Tm2Mn3Zn3Sn3 (Amm2)

The starting structure is that of La2Zn6Ge3 (P-62m), with La replaced by Tm, the Zn on one of its sites replaced by Mn, and Ge replaced by Sn.

Method
VASP relaxed the atoms and the lattice in PBE, with PBE PAW potentials (Mn_pv, Zn, Sn_d, Tm_3), a 520 eV cutoff, Gaussian smearing of 0.1 eV and 4×4×4 k-points along the computed cell's own vectors. The spins are collinear and spin–orbit coupling is left out, so no moment has an orbital part. An atom's moment is the part within a sphere round it, so the atoms' moments needn't add up to the cell's. In a test, such moments on V to Ni lay typically 0.2 to 0.4 μB from measured ordered moments. In a test, a search of spin orders like the one below ended with antiparallel spins for three in four known antiferromagnets, and with parallel ones for seven in eight ferromagnets.

Computing times, on virtual CPUs of a shared Intel Xeon server
Method | k-points | Work | Runs | Total CPU time
PBE (VASP) | 4×4×4 | 1 cell of 22 atoms, relaxed | 24 | 36 h
A total includes any relaxation, mostly from another method's geometry, and further runs for band edges, spin states, other properties or references, whose cells and meshes can differ.

A machine-learned potential finds that the relaxed structure, once disturbed, distorts and gains about 79 meV per atom or more. The 4f electrons of Tm are frozen in the core, as in Tm³⁺, so no computed moment includes theirs. By Hund's rules the free ion has 7 μB, from spin and orbit together, and a crystal's field can lower that. The PBE formation energy is against the pure elements, each relaxed by the same method, and has no fitted corrections. In a test on known compounds, such values lay typically 0.05 eV per atom from measured enthalpies, and over 0.18 in one case of ten. It doesn't show whether the crystal is stable against other compounds.

Structure
The crystal is orthorhombic (Amm2). Its 22-atom cell in extended XYZ format, in Å:
22
Lattice="7.3014 0 0 0 0 -8.5168 -3.6507 7.1357 4.2584" pbc="T T T"
Mn 1.393 0 0
Mn 3.093 5.705 0
Mn -0.558 1.431 0
Mn 1.393 0 -4.258
Mn 3.093 5.705 -4.258
Mn -0.558 1.431 -4.258
Zn 6.437 0 -6.388
Zn -2.618 5.292 2.129
Zn 1.032 1.844 -6.388
Zn 6.437 0 -2.129
Zn -2.618 5.292 -2.129
Zn 1.032 1.844 -2.129
Sn 3.209 0 -6.388
Sn 1.798 4.505 2.129
Sn 5.448 2.631 -6.388
Sn 3.209 0 -2.129
Sn 1.798 4.505 -2.129
Sn 5.448 2.631 -2.129
Tm 3.161 2.538 0
Tm -0.49 4.598 0
Tm 3.161 2.538 -4.258
Tm -0.49 4.598 -4.258

Spin moments in μB, without the 4f electrons of Tm, in the same order of atoms:
PBE: 2.66 3.22 −3.21 −2.66 −3.21 3.22 0.00 0.00 0.00 0.00 0.00 0.00 0.00 0.00 0.00 0.00 0.00 0.00 −0.08 0.08 0.08 −0.08

Results
Property | Method and value
Net spin moment of the 22-atom cell, without the 4f electrons of Tm | PBE gives 0.00 μB
Formation energy | PBE gives −0.084 eV/atom
Volume | PBE gives 20.17 Å³ per atom

In PBE the state given has antiparallel spins that cancel, and no gap or one of under 0.1 eV. Its spins started with sizes of 4 μB on Mn. The cell was doubled to hold this order. The crystal was first relaxed from a start with parallel spins, and two other patterns of signs were then tried at that geometry. The lower lay 9 meV per atom of Mn below the first state, so it was relaxed in its turn and is the one given. The first had parallel spins, with a net moment of 9.40 μB for this cell. So small a difference leaves the true order open. The relaxation kept the symmetry of the atoms and their starting spins. Any distortions of under 0.02 Å were then averaged out. The crystal started in the space group P-62m and ended in Amm2. That change may belong to this one state at 0 K, and need not be seen in a sample.